Computed properties of VNbO4 (P-4m2)

VNbO4 was built from YNbO4 (P-4m2; itself made from HfO2 by substitution) by replacing Y by Lu, then replacing Lu by V.

How was it computed?
We optimised the atoms and lattice with plane-wave LDA in VASP, keeping the symmetry. We then ran r2SCAN (VASP) and PBEsol (GPAW) on the result. For comparison we relaxed it with the machine-learned potential MACE-MPA-0.

Computing times, on virtual CPUs of a shared server
Method | k-points | One run
LDA (VASP) | 10×10×7 | not given
PBEsol (GPAW) | 10×10×7 | 4.4 min on 2 CPUs
r2SCAN (VASP) | 10×10×7 | not given
MACE-MPA-0 | n/a | under 1 s on 1 CPU
One run is the wall time to compute the 6-atom cell from scratch, at fixed geometry with those k-points, plus any analysis of its bands, orbitals and charges, which differs between methods.

A machine-learned potential finds that this structure, once disturbed, distorts and gains at least 60 meV per atom. The density of states is a broadened average over interpolated bands, and can be 20% or more from the value at the Fermi level itself. LDA often misses the gap of magnetic compounds like this one. Bulk VNbO4 was computed with parallel spins. At its relaxed geometry under LDA, the lower of two antiparallel starts ends about 20 meV per magnetic atom higher, and no other order was tried.

Where are the atoms?
The crystal is tetragonal (P-4m2). Its primitive cell in fractional coordinates:
a, b, c = 3.395, 3.395, 4.95 Å; α, β, γ = 90°, 90°, 90°
O 0 0.5 0.6951
O 0.5 0 0.8024
O 0.5 0 0.3049
O 0 0.5 0.1976
V 0 0 0
Nb 0.5 0.5 0.5

What does the calculation predict?
Property | Method and value
Formation energy (eV/atom) | LDA gives −2.758
Spin moment per atom (μB) | LDA gives 0.33, r2SCAN gives 0.33, PBEsol gives 0.33
Volume per atom (Å³) | LDA gives 9.51, MACE-MPA-0 gives 10.26
Density of states at E_F (states/eV per atom) | LDA gives 0.43, r2SCAN gives 0.07, PBEsol gives 0.28

It has no band gap in LDA, and the states at the Fermi level are mainly V d and Nb d.

What has been measured?
A sample of this composition has been made, with a cell that fits P42/mnm (Ding et al., 2023).

What is known of its stability?
At 0 K, MACE-MPA-0 finds it unstable against strain.